Relaxed structures: SnGe3S2Se2

One point defect at a time was put into SnGe3S2Se2: Ge vacancy (site 2 of 3); Sn-on-Ge antisite (site 2 of 3); Sn-on-Ge antisite (site 3 of 3). The perfect cell has 32 atoms. Its lattice was held, and the atoms relaxed.

SnGe3S2Se2 (R3m), relaxed in r2SCAN (doubtful: it relaxed to a cell whose proportions differ from the given one's by over 8%):
{"group": "R3m", "cell": {"a": 3.887, "c": 43.672}, "sites": [["Ge", "3a", 0, 0, 0.0066], ["Ge", "3a", 0, 0, 0.2577], ["Ge", "3a", 0, 0, 0.7501], ["S", "3a", 0, 0, 0.3672], ["S", "3a", 0, 0, 0.8742], ["Se", "3a", 0, 0, 0.1144], ["Se", "3a", 0, 0, 0.622], ["Sn", "3a", 0, 0, 0.5079]]}

A neutral Ge vacancy (site 2 of 3) in SnGe3S2Se2 (R3m), 32-atom cell, relaxed in PBEsol:
{"group": "R3m", "cell": {"a": 7.81, "c": 39.378}, "sites": [["Ge", "3a", 0, 0, 0.7493], ["Ge", "3a", 0, 0, 0.996], ["Ge", "9b", 0.0032, 0.5016, 0.7456], ["Ge", "9b", 0.007, 0.5035, 0.2507], ["Ge", "9b", 0.0085, 0.5042, 0.9937], ["S", "3a", 0, 0, 0.1231], ["S", "3a", 0, 0, 0.6277], ["S", "9b", 0.0027, 0.5014, 0.6291], ["S", "9b", 0.1704, 0.3409, 0.4575], ["Se", "3a", 0, 0, 0.3749], ["Se", "3a", 0, 0, 0.8813], ["Se", "9b", 0.0001, 0.5001, 0.3765], ["Se", "9b", 0.1668, 0.3335, 0.2148], ["Sn", "3a", 0, 0, 0.5033], ["Sn", "9b", 0.0004, 0.5002, 0.4962]]}

A neutral Ge vacancy (site 2 of 3) in SnGe3S2Se2 (R3m), 32-atom cell, relaxed in r2SCAN (doubtful: it relaxed to a cell whose proportions differ from the given one's by over 8%):
{"group": "R3m", "cell": {"a": 7.774, "c": 43.672}, "sites": [["Ge", "3a", 0, 0, 0.7437], ["Ge", "3a", 0, 0, 0.9919], ["Ge", "9b", 0.0032, 0.5016, 0.9912], ["Ge", "9b", 0.0106, 0.5053, 0.2449], ["Ge", "9b", 0.1675, 0.3349, 0.077], ["S", "3a", 0, 0, 0.1273], ["S", "3a", 0, 0, 0.6296], ["S", "9b", 0.006, 0.503, 0.1314], ["S", "9b", 0.1684, 0.3369, 0.9648], ["Se", "3a", 0, 0, 0.378], ["Se", "3a", 0, 0, 0.8816], ["Se", "9b", 0.1671, 0.3341, 0.7129], ["Se", "9b", 0.1706, 0.3412, 0.2138], ["Sn", "3a", 0, 0, 0.5028], ["Sn", "9b", 0.1681, 0.3362, 0.8283]]}

A neutral Sn-on-Ge antisite (site 2 of 3) in SnGe3S2Se2 (R3m), 32-atom cell, relaxed in PBEsol:
{"group": "R3m", "cell": {"a": 7.81, "c": 39.378}, "sites": [["Ge", "3a", 0, 0, 0.7466], ["Ge", "3a", 0, 0, 0.9971], ["Ge", "9b", 0.0002, 0.5001, 0.2521], ["Ge", "9b", 0.1673, 0.3346, 0.0791], ["Ge", "9b", 0.1689, 0.3378, 0.3299], ["S", "3a", 0, 0, 0.1229], ["S", "3a", 0, 0, 0.6298], ["S", "9b", 0.0076, 0.5038, 0.6307], ["S", "9b", 0.1681, 0.3362, 0.4555], ["Se", "3a", 0, 0, 0.3758], ["Se", "3a", 0, 0, 0.8825], ["Se", "9b", 0.0009, 0.5005, 0.376], ["Se", "9b", 0.1721, 0.3442, 0.2139], ["Sn", "3a", 0, 0, 0.2542], ["Sn", "3a", 0, 0, 0.4948], ["Sn", "9b", 0.0007, 0.5004, 0.495]]}

A neutral Sn-on-Ge antisite (site 2 of 3) in SnGe3S2Se2 (R3m), 32-atom cell, relaxed in r2SCAN (doubtful: it relaxed to a cell whose proportions differ from the given one's by over 8%):
{"group": "R3m", "cell": {"a": 7.774, "c": 43.672}, "sites": [["Ge", "3a", 0, 0, 0.7429], ["Ge", "3a", 0, 0, 0.9951], ["Ge", "9b", 0.0031, 0.5015, 0.2482], ["Ge", "9b", 0.1668, 0.3336, 0.076], ["Ge", "9b", 0.168, 0.336, 0.328], ["S", "3a", 0, 0, 0.1252], ["S", "3a", 0, 0, 0.6333], ["S", "9b", 0.0023, 0.5011, 0.6344], ["S", "9b", 0.1674, 0.3347, 0.4587], ["Se", "3a", 0, 0, 0.3783], ["Se", "3a", 0, 0, 0.8841], ["Se", "9b", 0.0002, 0.5001, 0.3785], ["Se", "9b", 0.1714, 0.3428, 0.2169], ["Sn", "3a", 0, 0, 0.2529], ["Sn", "3a", 0, 0, 0.4917], ["Sn", "9b", 0.0001, 0.5, 0.4915]]}

A neutral Sn-on-Ge antisite (site 3 of 3) in SnGe3S2Se2 (R3m), 32-atom cell, relaxed in PBEsol:
{"group": "R3m", "cell": {"a": 7.81, "c": 39.378}, "sites": [["Ge", "3a", 0, 0, 0.2536], ["Ge", "3a", 0, 0, 0.9954], ["Ge", "9b", 0.0007, 0.5003, 0.2525], ["Ge", "9b", 0.0023, 0.5011, 0.7452], ["Ge", "9b", 0.0029, 0.5015, 0.9948], ["S", "3a", 0, 0, 0.1227], ["S", "3a", 0, 0, 0.6292], ["S", "9b", 0.005, 0.5025, 0.1244], ["S", "9b", 0.1694, 0.3388, 0.9621], ["Se", "3a", 0, 0, 0.3755], ["Se", "3a", 0, 0, 0.8824], ["Se", "9b", 0.0001, 0.5001, 0.8829], ["Se", "9b", 0.1729, 0.3458, 0.7072], ["Sn", "3a", 0, 0, 0.4977], ["Sn", "3a", 0, 0, 0.7474], ["Sn", "9b", 0.1679, 0.3358, 0.8296]]}

A neutral Sn-on-Ge antisite (site 3 of 3) in SnGe3S2Se2 (R3m), 32-atom cell, relaxed in r2SCAN (doubtful: it relaxed to a cell whose proportions differ from the given one's by over 8%):
{"group": "R3m", "cell": {"a": 7.774, "c": 43.672}, "sites": [["Ge", "3a", 0, 0, 0.2507], ["Ge", "3a", 0, 0, 0.9931], ["Ge", "9b", 0.0014, 0.5007, 0.9925], ["Ge", "9b", 0.0027, 0.5013, 0.7408], ["Ge", "9b", 0.1676, 0.3353, 0.5832], ["S", "3a", 0, 0, 0.1239], ["S", "3a", 0, 0, 0.6313], ["S", "9b", 0.0011, 0.5005, 0.1286], ["S", "9b", 0.1682, 0.3364, 0.9656], ["Se", "3a", 0, 0, 0.376], ["Se", "3a", 0, 0, 0.8839], ["Se", "9b", 0.1672, 0.3344, 0.2198], ["Se", "9b", 0.1716, 0.3433, 0.7097], ["Sn", "3a", 0, 0, 0.4954], ["Sn", "3a", 0, 0, 0.7459], ["Sn", "9b", 0.1706, 0.3412, 0.8265]]}
